Relaxed structures from a DFT study of Ti on C's site in SiC (F-43m)

They can include metastable forms and reference structures, such as a clean host or a free molecule. Learned potentials proposed many of the starting structures, and made any amorphous part.

A periodic cell (C35Si36Ti), relaxed in HSE06:
72
Lattice="0 -4.3567 8.7134 8.7134 0 4.3567 -4.3567 8.7134 0" pbc="T T T"
C -1.061 3.246 1.076
Si 0.148 2.026 2.033
Si -2.155 4.325 2.182
Si 2.172 4.378 2.199
Si -0.017 6.54 2.202
Si 2.324 -0.141 2.558
C 1.102 3.249 3.232
C -1.057 1.086 3.256
C -1.094 5.428 3.276
C 3.254 5.457 3.286
C 1.088 7.625 3.275
C 1.047 -1.17 3.378
C 3.352 1.14 3.371
Si 3.983 8.583 4.215
Si -2.151 2.187 4.339
Si -0.004 4.321 4.335
Si -0.022 0.014 4.379
Si 4.407 0.008 4.405
Si 2.179 2.226 4.362
Si 6.518 2.212 4.366
Si 4.34 4.37 4.372
Si -2.178 6.484 4.403
Si 2.13 6.494 4.37
C 3.264 -1.082 5.442
C 1.082 1.135 5.425
C 1.047 5.423 5.448
C 5.473 1.099 5.485
C -1.095 3.273 5.455
C 3.259 3.29 5.471
C -3.293 5.428 5.481
C 5.442 5.437 5.473
C 3.176 7.545 5.495
Si -0.025 -2.158 6.532
Si 4.343 -2.163 6.544
Si 2.175 0.058 6.488
Si -0.012 2.196 6.539
Si 4.358 2.196 6.544
Si -2.202 4.352 6.521
Si 2.159 4.371 6.549
Si 6.54 0.006 6.575
Si 4.346 6.52 6.561
C 1.04 -0.978 7.539
C 5.434 -1.082 7.635
C -1.108 1.122 7.632
C 3.261 1.107 7.622
C -3.314 3.265 7.646
C 1.065 3.276 7.634
C 5.448 3.271 7.631
C 3.248 5.446 7.646
C -1.117 5.485 7.625
Si 2.308 -1.81 8.569
Si 6.52 -2.16 8.72
Si -0.027 0.026 8.721
Si 4.393 0.059 8.717
Si -2.205 2.154 8.737
Si 2.164 2.183 8.718
Si 0 4.374 8.715
Si 4.345 4.353 8.716
Ti 1.725 -3.905 9.172
C 5.402 -3.248 9.787
C 7.595 -1.069 9.815
C 3.339 -0.98 9.84
C 1.076 1.1 9.811
C 5.46 1.141 9.803
C -1.102 3.275 9.847
C 3.247 3.273 9.797
Si 2.122 4.36 10.849
Si 4.357 -2.148 10.905
Si 6.514 0.028 10.902
Si 4.335 2.195 10.9
C 7.509 -3.221 11.899
C 5.432 -1.059 11.994

A periodic cell (C35Si36Ti, charge -2), relaxed in HSE06:
72
Lattice="0 -4.3567 8.7134 8.7134 0 4.3567 -4.3567 8.7134 0" pbc="T T T"
C -1.057 3.236 1.071
Si 0.17 1.983 1.989
Si -2.152 4.322 2.177
Si 2.17 4.381 2.193
Si -0.032 6.54 2.193
Si 2.303 -0.047 2.499
C -1.048 1.079 3.244
C 1.107 3.23 3.222
C -1.094 5.42 3.278
C 3.245 5.454 3.285
C 1.076 7.621 3.279
C 1.067 -1.145 3.359
C 3.353 1.137 3.409
Si 3.958 8.575 4.207
Si -2.147 2.171 4.336
Si -0.006 4.315 4.333
Si -0.019 0.01 4.377
Si 4.399 0.004 4.419
Si 2.18 2.215 4.378
Si 6.512 2.21 4.357
Si 4.33 4.366 4.37
Si -2.173 6.496 4.394
Si 2.125 6.492 4.372
C 3.264 -1.083 5.449
C 1.076 1.125 5.436
C -1.102 3.262 5.445
C 1.046 5.413 5.445
C 5.476 1.099 5.482
C 3.254 3.291 5.476
C -3.305 5.437 5.46
C 5.431 5.422 5.473
C 3.159 7.537 5.493
Si -0.026 -2.166 6.54
Si 4.332 -2.177 6.542
Si 2.175 0.045 6.499
Si -0.025 2.191 6.54
Si 4.354 2.191 6.539
Si -2.196 4.371 6.491
Si 2.152 4.372 6.55
Si 6.539 0.006 6.568
Si 4.35 6.533 6.553
C 5.43 -1.079 7.632
C 1.052 -0.997 7.56
C -1.115 1.112 7.625
C 3.255 1.111 7.616
C -3.334 3.247 7.62
C 1.046 3.281 7.636
C 5.449 3.265 7.63
C -1.123 5.49 7.605
C 3.246 5.45 7.637
Si 6.515 -2.166 8.722
Si 2.289 -1.864 8.652
Si -0.027 0.023 8.719
Si 4.382 0.067 8.707
Si -2.201 2.133 8.747
Si 2.15 2.183 8.713
Si -0.032 4.396 8.732
Si 4.335 4.356 8.71
Ti 1.753 -4.017 9.063
C 5.396 -3.243 9.789
C 7.597 -1.076 9.812
C 3.337 -0.945 9.835
C 1.069 1.099 9.811
C 5.457 1.133 9.796
C 3.235 3.272 9.786
C -1.105 3.254 9.853
Si 2.109 4.358 10.844
Si 4.314 -2.162 10.889
Si 6.509 0.024 10.893
Si 4.32 2.189 10.89
C 7.488 -3.227 11.89
C 5.419 -1.064 11.985

A periodic cell (C35Si36Ti, charge -1, net moment 1 μB), relaxed in HSE06:
72
Lattice="0 -4.3567 8.7134 8.7134 0 4.3567 -4.3567 8.7134 0" pbc="T T T"
C -1.049 3.239 1.072
Si 0.179 1.994 2
Si -2.145 4.321 2.181
Si 2.176 4.38 2.197
Si -0.019 6.543 2.201
Si 2.313 -0.078 2.528
C -1.042 1.083 3.246
C 1.112 3.237 3.225
C -1.087 5.423 3.277
C 3.254 5.456 3.286
C 1.087 7.624 3.279
C 1.065 -1.155 3.368
C 3.36 1.141 3.398
Si 3.967 8.583 4.208
Si -2.143 2.178 4.335
Si 0.002 4.316 4.332
Si -0.014 0.011 4.377
Si 4.408 0.006 4.413
Si 2.186 2.223 4.372
Si 6.52 2.213 4.359
Si 4.341 4.369 4.37
Si -2.168 6.495 4.395
Si 2.132 6.495 4.37
C 3.271 -1.083 5.447
C 1.085 1.13 5.432
C -1.095 3.267 5.449
C 1.051 5.418 5.447
C 5.481 1.101 5.484
C 3.263 3.293 5.475
C -3.292 5.435 5.468
C 5.444 5.429 5.474
C 3.17 7.54 5.494
Si -0.018 -2.161 6.54
Si 4.342 -2.169 6.547
Si 2.181 0.049 6.497
Si -0.013 2.195 6.54
Si 4.363 2.196 6.544
Si -2.195 4.363 6.506
Si 6.546 0.006 6.573
Si 2.161 4.372 6.551
Si 4.354 6.531 6.559
C 5.439 -1.08 7.633
C 1.053 -0.986 7.551
C -1.106 1.118 7.628
C 3.264 1.111 7.618
C -3.324 3.257 7.633
C 1.06 3.279 7.634
C 5.456 3.269 7.631
C 3.253 5.45 7.642
C -1.114 5.49 7.617
Si 2.289 -1.845 8.625
Si 6.522 -2.161 8.721
Si -0.02 0.024 8.717
Si 4.391 0.061 8.71
Si -2.198 2.143 8.74
Si 2.161 2.185 8.712
Si -0.009 4.386 8.722
Si 4.346 4.354 8.712
Ti 1.755 -3.995 9.096
C 5.402 -3.243 9.788
C 7.602 -1.072 9.814
C 3.341 -0.959 9.837
C 1.077 1.102 9.812
C 5.463 1.136 9.798
C 3.245 3.274 9.789
C -1.096 3.267 9.854
Si 2.118 4.358 10.847
Si 4.338 -2.151 10.899
Si 6.517 0.025 10.898
Si 4.329 2.194 10.895
C 7.497 -3.222 11.89
C 5.431 -1.059 11.99

A periodic cell (C35Si36Ti, net moment 2 μB), relaxed in HSE06:
72
Lattice="0 -4.3567 8.7134 8.7134 0 4.3567 -4.3567 8.7134 0" pbc="T T T"
C -1.05 3.235 1.072
Si 0.157 2.019 2.022
Si -2.149 4.322 2.186
Si 2.175 4.39 2.198
Si -0.018 6.544 2.199
Si 2.262 -0.033 2.505
C -1.039 1.079 3.242
C 1.112 3.236 3.222
C -1.089 5.429 3.277
C 3.253 5.465 3.287
C 1.08 7.628 3.279
C 1.068 -1.146 3.37
C 3.347 1.136 3.394
Si -2.146 2.178 4.333
Si 0 4.318 4.331
Si 3.972 8.629 4.266
Si -0.014 0.009 4.385
Si 4.402 0.009 4.416
Si 2.184 2.223 4.379
Si 6.508 2.213 4.362
Si 4.335 4.371 4.372
Si -2.172 6.498 4.399
Si 2.123 6.497 4.372
C 1.082 1.131 5.435
C -1.093 3.263 5.444
C 3.268 -1.081 5.453
C 5.473 1.102 5.486
C 3.259 3.296 5.476
C -3.296 5.439 5.467
C 1.048 5.419 5.45
C 5.439 5.426 5.478
C 3.161 7.545 5.495
Si -0.019 -2.161 6.543
Si 4.342 -2.17 6.545
Si 2.178 0.053 6.5
Si -0.013 2.194 6.543
Si 4.357 2.197 6.545
Si -2.192 4.364 6.482
Si 6.533 0.005 6.576
Si 2.162 4.374 6.551
Si 4.353 6.533 6.56
C 5.43 -1.079 7.639
C 1.058 -0.986 7.56
C -1.109 1.112 7.629
C 3.263 1.111 7.623
C -3.324 3.27 7.647
C 1.067 3.278 7.634
C 5.452 3.268 7.632
C -1.118 5.482 7.621
C 3.251 5.455 7.643
Si 6.522 -2.158 8.724
Si 2.251 -1.859 8.667
Si -0.02 0.028 8.719
Si 4.389 0.063 8.715
Si -2.198 2.121 8.748
Si 2.163 2.187 8.716
Si 0.011 4.384 8.722
Si 4.343 4.357 8.714
Ti 1.804 -4.032 9.05
C 5.403 -3.24 9.793
C 7.601 -1.072 9.82
C 3.332 -0.959 9.835
C 1.074 1.107 9.812
C 5.463 1.136 9.8
C -1.104 3.274 9.845
C 3.246 3.276 9.799
Si 4.334 -2.152 10.901
Si 6.513 0.023 10.899
Si 4.335 2.193 10.894
Si 2.116 4.362 10.851
C 7.496 -3.224 11.903
C 5.422 -1.058 11.992

A periodic cell (C35Si36Ti, charge +4, net moment 2 μB), relaxed in DD-RSH-CAM:
72
Lattice="0 -4.3567 8.7134 8.7134 0 4.3567 -4.3567 8.7134 0" pbc="T T T"
C -1.167 3.317 1.053
Ti 1.963 1.964 1.963
Si -2.236 4.396 2.187
Si 0.036 6.5 2.186
Si 2.291 -0.359 2.296
Si -0.361 2.285 2.281
C 3.251 1.067 3.247
C 1.077 3.253 3.24
C 1.05 -1.164 3.315
C -1.17 1.054 3.311
C -1.092 5.44 3.261
C 3.28 5.461 3.278
C 1.097 7.622 3.26
Si 6.51 2.17 4.343
Si -0.018 -0.011 4.368
Si 4.382 -0.036 4.373
Si -0.032 4.373 4.377
Si 4.354 4.356 4.356
Si -2.18 6.484 4.4
Si 2.19 6.551 4.356
Si 2.175 2.182 4.489
C 3.262 -1.097 5.439
C 1.063 1.09 5.443
C 5.431 1.089 5.436
C -1.092 3.252 5.437
C 1.117 5.434 5.411
C 5.42 5.457 5.436
C 3.277 3.274 5.454
C -3.279 5.42 5.457
C 3.28 7.65 5.464
Si -0.025 -2.187 6.498
Si 2.187 0.031 6.498
Si 6.499 -0.015 6.528
Si -0.016 2.18 6.547
Si 4.362 2.177 6.543
Si -2.185 4.33 6.514
Si 2.174 4.357 6.54
Si 0.041 6.532 6.487
Si 4.325 6.508 6.532
C 1.05 -1.05 7.547
C 5.433 -1.104 7.62
C -1.098 1.078 7.611
C 3.259 1.087 7.617
C -3.249 3.283 7.648
C 1.088 3.261 7.613
C 5.438 3.267 7.625
C -1.038 5.404 7.553
C 3.256 5.433 7.618
Si 2.282 -2.079 8.354
Si 6.545 -2.183 8.692
Si -0.012 0.012 8.697
Si 4.374 0.021 8.676
Si -2.187 2.144 8.696
Si 2.186 2.194 8.698
Si 0.026 4.342 8.705
Si 4.343 4.351 8.711
Si 6.479 2.184 8.751
C 5.477 -3.29 9.788
C 3.25 -1.117 9.782
C 7.607 -1.095 9.789
C 1.091 1.089 9.774
C 5.413 1.077 9.828
C -1.044 3.196 9.767
C 3.27 3.261 9.804
Si 4.499 -2.192 10.876
Si 6.537 -0.002 10.88
Si 2.188 0.137 10.88
Si 4.356 2.196 10.895
Si 2.205 4.342 10.895
C 7.64 -3.25 11.999
C 5.444 -1.082 11.979
Si 4.35 4.354 13.064

A periodic cell (C35Si36Ti, charge +3, net moment 1 μB), relaxed in DD-RSH-CAM:
72
Lattice="0 -4.3567 8.7134 8.7134 0 4.3567 -4.3567 8.7134 0" pbc="T T T"
Si 0.02 0.042 0.021
C -1.182 3.311 1.056
Ti 1.916 1.951 1.928
Si -0.345 2.202 2.233
Si -2.236 4.382 2.178
Si 0.035 6.49 2.179
Si 2.304 -0.363 2.3
C 3.243 1.062 3.238
C 1.07 3.251 3.239
C 1.045 -1.166 3.308
C -1.204 1.049 3.328
C -1.099 5.436 3.255
C 3.277 5.463 3.275
C 1.093 7.618 3.254
Si 6.503 2.171 4.339
Si -0.032 -0.011 4.359
Si 4.372 -0.037 4.363
Si -0.032 4.354 4.356
Si 4.348 4.353 4.352
Si -2.184 6.479 4.394
Si 2.192 6.552 4.352
Si 2.164 2.182 4.463
C 3.259 -1.102 5.43
C 1.061 1.084 5.431
C 5.425 1.082 5.43
C -1.098 3.242 5.429
C 3.272 3.265 5.446
C 1.116 5.431 5.395
C 5.414 5.453 5.434
C -3.284 5.414 5.452
C 3.28 7.657 5.459
Si -0.029 -2.187 6.497
Si 2.177 0.017 6.496
Si 6.491 -0.022 6.532
Si -0.02 2.17 6.536
Si 4.354 2.171 6.536
Si -2.181 4.322 6.507
Si 2.168 4.351 6.526
Si 0.036 6.519 6.475
Si 4.319 6.509 6.525
C 1.054 -1.059 7.536
C -1.019 5.396 7.519
C 5.424 -1.114 7.613
C -1.103 1.068 7.607
C 3.254 1.081 7.609
C -3.255 3.287 7.65
C 1.085 3.252 7.605
C 5.428 3.263 7.622
C 3.248 5.429 7.611
Si 2.249 -2.155 8.372
Si 6.534 -2.189 8.686
Si -0.017 -0.012 8.693
Si 4.353 0.003 8.676
Si -2.192 2.14 8.691
Si 2.181 2.183 8.693
Si 6.468 2.171 8.745
Si 0.02 4.338 8.69
Si 4.337 4.346 8.705
C 5.467 -3.294 9.784
C 3.248 -1.123 9.772
C 7.598 -1.101 9.783
C 1.089 1.076 9.77
C 5.396 1.073 9.827
C -1.043 3.186 9.761
C 3.262 3.258 9.8
Si 4.469 -2.192 10.864
Si 6.523 -0.007 10.874
Si 2.187 0.117 10.88
Si 4.351 2.197 10.899
Si 2.2 4.342 10.893
C 7.634 -3.251 11.994
C 5.432 -1.091 11.972

A periodic cell (C35Si36Ti, charge +2), relaxed in DD-RSH-CAM:
72
Lattice="0 -4.3567 8.7134 8.7134 0 4.3567 -4.3567 8.7134 0" pbc="T T T"
Si 0.077 0.085 0.081
C -1.198 3.329 1.051
Ti 1.909 1.905 1.91
Si 2.221 -0.339 2.224
Si -0.341 2.211 2.202
Si -2.237 4.39 2.178
Si 0.036 6.488 2.179
C 3.25 1.059 3.244
C 1.073 3.251 3.23
C 1.05 -1.195 3.329
C -1.198 1.057 3.32
C -1.095 5.431 3.26
C 3.276 5.461 3.274
C 1.099 7.614 3.258
Si -0.025 -0.015 4.347
Si 4.357 -0.037 4.347
Si 6.502 2.173 4.336
Si -0.024 4.348 4.349
Si 2.173 2.179 4.441
Si 4.348 4.357 4.353
Si -2.186 6.478 4.393
Si 2.201 6.557 4.356
C 3.26 -1.104 5.431
C 1.065 1.091 5.419
C 5.423 1.079 5.426
C -1.096 3.244 5.429
C 3.27 3.267 5.444
C 1.118 5.432 5.398
C 5.41 5.458 5.438
C -3.28 5.408 5.461
C 3.287 7.662 5.464
Si -0.029 -2.185 6.496
Si 2.177 0.024 6.485
Si 6.494 -0.019 6.53
Si -0.017 2.168 6.53
Si 4.355 2.17 6.532
Si -2.179 4.32 6.518
Si 2.166 4.349 6.527
Si 0.031 6.519 6.48
Si 4.316 6.512 6.537
C 1.052 -1.039 7.514
C -1.024 5.403 7.529
C 5.424 -1.112 7.613
C -1.102 1.068 7.6
C 3.255 1.082 7.608
C 1.084 3.251 7.608
C 5.428 3.264 7.621
C 3.244 5.423 7.617
C -3.251 3.29 7.662
Si 2.21 -2.15 8.375
Si 6.528 -2.191 8.69
Si -0.015 -0.008 8.689
Si 4.346 -0.004 8.682
Si -2.183 2.142 8.694
Si 2.181 2.179 8.698
Si 6.474 2.171 8.742
Si 0.01 4.332 8.702
Si 4.339 4.345 8.711
C 5.467 -3.296 9.793
C 3.249 -1.125 9.774
C 7.596 -1.1 9.778
C 1.097 1.067 9.773
C 5.396 1.077 9.826
C -1.027 3.161 9.771
C 3.264 3.258 9.806
Si 4.455 -2.198 10.872
Si 6.522 -0.007 10.871
Si 2.19 0.094 10.878
Si 4.356 2.201 10.911
Si 2.208 4.344 10.907
C 7.648 -3.249 12.008
C 5.43 -1.088 11.969

A periodic cell (C35Si36Ti, charge +1, net moment 1 μB), relaxed in DD-RSH-CAM:
72
Lattice="0 -4.3567 8.7134 8.7134 0 4.3567 -4.3567 8.7134 0" pbc="T T T"
Si 0.095 0.11 0.102
C -1.205 3.331 1.051
Ti 1.888 1.916 1.914
Si 2.22 -0.307 2.205
Si -0.354 2.204 2.202
Si -2.238 4.393 2.177
Si 0.035 6.482 2.18
C 1.068 3.256 3.233
C 1.06 -1.193 3.323
C -1.211 1.053 3.325
C 3.269 1.063 3.254
C -1.093 5.427 3.263
C 3.278 5.465 3.277
C 1.097 7.612 3.261
Si -0.02 -0.013 4.339
Si 4.352 -0.023 4.341
Si 6.496 2.173 4.334
Si -0.014 4.347 4.348
Si 4.346 4.355 4.349
Si 2.179 2.156 4.434
Si -2.183 6.48 4.389
Si 2.207 6.561 4.357
C 3.264 -1.106 5.428
C 1.063 1.082 5.424
C 5.424 1.078 5.43
C -1.095 3.241 5.425
C 3.264 3.267 5.442
C 1.122 5.439 5.398
C 5.405 5.457 5.438
C -3.279 5.407 5.459
C 3.289 7.668 5.466
Si -0.025 -2.185 6.499
Si 2.181 0.018 6.486
Si 6.489 -0.02 6.533
Si -0.017 2.165 6.529
Si 4.351 2.169 6.528
Si -2.175 4.319 6.514
Si 2.164 4.351 6.524
Si 0.031 6.519 6.476
Si 4.318 6.516 6.538
C 1.063 -1.047 7.52
C -1.022 5.399 7.511
C 5.419 -1.113 7.613
C -1.101 1.061 7.597
C 3.259 1.081 7.607
C 1.08 3.253 7.607
C 5.426 3.264 7.619
C 3.243 5.424 7.617
C -3.247 3.296 7.669
Si 2.219 -2.174 8.396
Si 6.523 -2.193 8.691
Si -0.011 -0.013 8.69
Si 4.344 -0.007 8.696
Si -2.18 2.137 8.697
Si 2.18 2.18 8.695
Si 6.472 2.171 8.745
Si -0.005 4.335 8.707
Si 4.339 4.347 8.71
C 5.465 -3.303 9.79
C 3.265 -1.115 9.776
C 7.597 -1.101 9.775
C 1.097 1.069 9.767
C 5.395 1.085 9.831
C -1.029 3.147 9.775
C 3.265 3.26 9.806
Si 4.435 -2.212 10.864
Si 6.518 -0.01 10.87
Si 2.198 0.097 10.865
Si 4.357 2.207 10.918
Si 2.206 4.345 10.909
C 7.649 -3.248 12.008
C 5.423 -1.091 11.964

A periodic cell (C35Si36Ti), relaxed in DD-RSH-CAM:
72
Lattice="0 -4.3567 8.7134 8.7134 0 4.3567 -4.3567 8.7134 0" pbc="T T T"
C -1.062 3.246 1.075
Si 0.146 2.027 2.035
Si -2.155 4.324 2.183
Si 2.171 4.379 2.199
Si -0.017 6.541 2.203
Si 2.326 -0.143 2.562
C 1.103 3.249 3.233
C -1.058 1.085 3.258
C -1.094 5.428 3.275
C 3.254 5.458 3.287
C 1.089 7.626 3.275
C 1.045 -1.17 3.378
C 3.352 1.142 3.372
Si 3.98 8.581 4.212
Si -2.152 2.187 4.34
Si -0.004 4.322 4.335
Si -0.023 0.014 4.38
Si 4.406 0.008 4.405
Si 2.178 2.227 4.363
Si 6.517 2.212 4.367
Si 4.339 4.369 4.372
Si -2.178 6.485 4.402
Si 2.13 6.495 4.37
C 3.263 -1.081 5.442
C 1.083 1.135 5.426
C 1.048 5.424 5.448
C 5.472 1.099 5.485
C -1.094 3.272 5.454
C 3.259 3.29 5.471
C -3.292 5.429 5.48
C 5.442 5.436 5.473
C 3.176 7.545 5.496
Si -0.024 -2.158 6.531
Si 4.343 -2.161 6.544
Si 2.175 0.057 6.489
Si -0.012 2.197 6.54
Si 4.357 2.196 6.545
Si -2.202 4.352 6.518
Si 2.159 4.372 6.549
Si 6.538 0.007 6.576
Si 4.346 6.519 6.561
C 1.038 -0.978 7.538
C 5.434 -1.082 7.635
C -1.107 1.122 7.632
C 3.26 1.106 7.623
C -3.313 3.264 7.645
C 1.066 3.276 7.633
C 5.448 3.27 7.631
C 3.248 5.447 7.645
C -1.116 5.483 7.623
Si 2.311 -1.806 8.566
Si 6.52 -2.159 8.72
Si -0.027 0.027 8.721
Si 4.392 0.058 8.717
Si -2.206 2.152 8.737
Si 2.164 2.184 8.718
Si 0.003 4.375 8.714
Si 4.345 4.353 8.715
Ti 1.734 -3.915 9.162
C 5.404 -3.248 9.788
C 7.595 -1.07 9.816
C 3.339 -0.98 9.842
C 1.076 1.101 9.812
C 5.458 1.141 9.804
C -1.101 3.275 9.845
C 3.248 3.274 9.797
Si 2.123 4.36 10.85
Si 4.358 -2.148 10.905
Si 6.513 0.028 10.903
Si 4.334 2.196 10.901
C 7.509 -3.22 11.9
C 5.432 -1.059 11.995

A periodic cell (C35Si36Ti, charge -2), relaxed in DD-RSH-CAM:
72
Lattice="0 -4.3567 8.7134 8.7134 0 4.3567 -4.3567 8.7134 0" pbc="T T T"
C -1.059 3.237 1.071
Si 0.164 1.987 1.994
Si -2.153 4.322 2.178
Si 2.17 4.383 2.194
Si -0.032 6.541 2.193
Si 2.302 -0.052 2.503
C -1.049 1.079 3.245
C 1.108 3.231 3.223
C -1.095 5.421 3.277
C 3.245 5.454 3.286
C 1.076 7.622 3.279
C 1.064 -1.147 3.36
C 3.351 1.137 3.406
Si 3.96 8.578 4.21
Si -2.149 2.171 4.337
Si -0.007 4.317 4.333
Si -0.02 0.011 4.378
Si 4.398 0.004 4.418
Si 2.18 2.215 4.378
Si 6.511 2.209 4.357
Si 4.329 4.365 4.37
Si -2.173 6.496 4.395
Si 2.126 6.493 4.372
C 3.263 -1.083 5.448
C 1.076 1.125 5.435
C -1.101 3.261 5.443
C 1.047 5.415 5.445
C 5.475 1.098 5.481
C 3.254 3.29 5.476
C -3.305 5.437 5.46
C 5.43 5.422 5.472
C 3.16 7.539 5.494
Si -0.027 -2.166 6.538
Si 4.331 -2.176 6.542
Si 2.175 0.046 6.5
Si -0.025 2.191 6.539
Si 4.353 2.191 6.54
Si -2.194 4.37 6.486
Si 2.153 4.373 6.548
Si 6.538 0.006 6.569
Si 4.348 6.532 6.552
C 5.43 -1.08 7.633
C 1.049 -0.997 7.558
C -1.114 1.111 7.623
C 3.255 1.11 7.617
C -3.33 3.247 7.622
C 1.048 3.28 7.634
C 5.449 3.265 7.63
C 3.246 5.45 7.636
C -1.123 5.488 7.606
Si 2.289 -1.858 8.647
Si 6.516 -2.166 8.722
Si -0.028 0.024 8.72
Si 4.381 0.067 8.709
Si -2.199 2.129 8.746
Si 2.152 2.183 8.714
Si -0.026 4.394 8.73
Si 4.334 4.356 8.71
Ti 1.767 -4.023 9.055
C 5.397 -3.243 9.79
C 7.596 -1.076 9.812
C 3.336 -0.947 9.836
C 1.069 1.1 9.812
C 5.455 1.134 9.797
C 3.236 3.272 9.787
C -1.106 3.256 9.85
Si 2.111 4.358 10.845
Si 4.315 -2.162 10.889
Si 6.509 0.023 10.893
Si 4.319 2.191 10.892
C 7.49 -3.226 11.892
C 5.419 -1.064 11.985

A periodic cell (C35Si36Ti, charge -1, net moment 1 μB), relaxed in DD-RSH-CAM:
72
Lattice="0 -4.3567 8.7134 8.7134 0 4.3567 -4.3567 8.7134 0" pbc="T T T"
C -1.05 3.239 1.071
Si 0.175 1.998 2.004
Si -2.146 4.321 2.182
Si 2.176 4.381 2.198
Si -0.02 6.545 2.202
Si 2.312 -0.079 2.53
C -1.043 1.082 3.247
C 1.112 3.237 3.226
C -1.088 5.424 3.276
C 3.254 5.457 3.287
C 1.087 7.625 3.279
C 1.063 -1.155 3.368
C 3.359 1.142 3.397
Si 3.968 8.584 4.21
Si -2.144 2.177 4.335
Si 0.002 4.317 4.332
Si -0.015 0.012 4.378
Si 4.406 0.006 4.412
Si 2.186 2.223 4.373
Si 6.52 2.213 4.359
Si 4.34 4.368 4.369
Si -2.169 6.496 4.395
Si 2.133 6.496 4.37
C 3.27 -1.082 5.447
C 1.085 1.13 5.432
C -1.094 3.266 5.447
C 1.051 5.42 5.447
C 5.481 1.101 5.483
C 3.263 3.292 5.476
C -3.292 5.436 5.467
C 5.443 5.428 5.474
C 3.17 7.541 5.495
Si -0.019 -2.161 6.54
Si 4.341 -2.168 6.547
Si 2.181 0.049 6.498
Si -0.013 2.195 6.54
Si 4.362 2.195 6.545
Si -2.194 4.362 6.501
Si 6.545 0.006 6.573
Si 2.162 4.372 6.551
Si 4.354 6.53 6.559
C 5.438 -1.08 7.634
C 1.051 -0.987 7.551
C -1.105 1.117 7.627
C 3.263 1.11 7.619
C -3.321 3.257 7.634
C 1.061 3.279 7.633
C 5.456 3.268 7.631
C 3.253 5.449 7.641
C -1.114 5.488 7.617
Si 2.291 -1.841 8.623
Si 6.522 -2.16 8.72
Si -0.02 0.025 8.718
Si 4.39 0.061 8.711
Si -2.198 2.138 8.739
Si 2.162 2.185 8.713
Si -0.004 4.385 8.721
Si 4.346 4.354 8.711
Ti 1.768 -4.002 9.086
C 5.403 -3.243 9.789
C 7.602 -1.072 9.814
C 3.34 -0.959 9.838
C 1.076 1.103 9.812
C 5.462 1.136 9.8
C 3.245 3.274 9.79
C -1.097 3.268 9.851
Si 2.12 4.359 10.849
Si 4.338 -2.151 10.9
Si 6.517 0.025 10.898
Si 4.328 2.196 10.897
C 7.499 -3.221 11.891
C 5.431 -1.06 11.99

A periodic cell (C35Si36Ti, net moment 2 μB), relaxed in DD-RSH-CAM:
72
Lattice="0 -4.3567 8.7134 8.7134 0 4.3567 -4.3567 8.7134 0" pbc="T T T"
C -1.05 3.236 1.071
Si 0.153 2.022 2.026
Si -2.15 4.322 2.187
Si 2.175 4.392 2.198
Si -0.019 6.545 2.199
Si 2.263 -0.035 2.51
C -1.041 1.078 3.244
C 1.113 3.237 3.222
C -1.089 5.43 3.276
C 3.253 5.466 3.288
C 1.079 7.628 3.279
C 1.067 -1.147 3.371
C 3.348 1.137 3.396
Si -2.147 2.178 4.334
Si -0.001 4.319 4.331
Si 3.97 8.628 4.265
Si -0.015 0.009 4.386
Si 4.401 0.009 4.417
Si 2.184 2.223 4.38
Si 6.507 2.213 4.362
Si 4.334 4.371 4.372
Si -2.172 6.498 4.399
Si 2.124 6.498 4.372
C 1.083 1.131 5.436
C -1.092 3.262 5.442
C 3.267 -1.081 5.453
C 5.473 1.102 5.487
C 3.26 3.295 5.476
C -3.297 5.439 5.466
C 1.048 5.42 5.45
C 5.438 5.424 5.478
C 3.16 7.545 5.496
Si -0.019 -2.161 6.542
Si 4.34 -2.169 6.545
Si 2.179 0.053 6.501
Si -0.012 2.194 6.542
Si 4.356 2.197 6.546
Si -2.191 4.364 6.478
Si 6.532 0.005 6.577
Si 2.163 4.375 6.551
Si 4.353 6.532 6.56
C 5.429 -1.08 7.639
C 1.056 -0.985 7.56
C -1.109 1.112 7.627
C 3.262 1.111 7.623
C -3.321 3.27 7.647
C 1.068 3.278 7.633
C 5.452 3.268 7.632
C -1.119 5.48 7.621
C 3.251 5.455 7.643
Si 6.522 -2.158 8.724
Si 2.253 -1.854 8.664
Si -0.02 0.029 8.719
Si 4.389 0.064 8.716
Si -2.197 2.117 8.747
Si 2.164 2.187 8.717
Si 0.015 4.384 8.721
Si 4.343 4.357 8.713
Ti 1.812 -4.04 9.041
C 5.403 -3.24 9.794
C 7.6 -1.073 9.821
C 3.332 -0.957 9.837
C 1.074 1.108 9.813
C 5.463 1.136 9.801
C -1.105 3.274 9.843
C 3.247 3.276 9.799
Si 4.334 -2.152 10.901
Si 6.512 0.023 10.899
Si 4.335 2.194 10.895
Si 2.116 4.362 10.851
C 7.496 -3.223 11.902
C 5.422 -1.058 11.992
